Relaxed structures: LuY

The crystal structure of LuY was changed from P-6m2 to CuPt type or CsCl type. The composition was held, and the atoms and the lattice relaxed within each structure's symmetry.

LuY (P-6m2), relaxed in PBEsol (VASP):
{"group": "P-6m2", "cell": {"a": 3.526, "c": 5.473}, "sites": [["Lu", "1d", "1/3", "2/3", 0.5], ["Y", "1a", 0, 0, 0]]}

LuY (P-6m2), relaxed in PBE (GPAW):
{"group": "P-6m2", "cell": {"a": 3.584, "c": 5.574}, "sites": [["Lu", "1d", "1/3", "2/3", 0.5], ["Y", "1a", 0, 0, 0]]}

LuY (R-3m), relaxed in PBE (GPAW):
{"group": "R-3m", "cell": {"a": 3.516, "c": 17.189}, "sites": [["Lu", "3b", 0, 0, 0.5], ["Y", "3a", 0, 0, 0]]}

LuY (Pm-3m), unstable to distortion according to a learned potential, relaxed in PBE (GPAW):
{"group": "Pm-3m", "cell": {"a": 3.966}, "sites": [["Lu", "1b", 0.5, 0.5, 0.5], ["Y", "1a", 0, 0, 0]]}
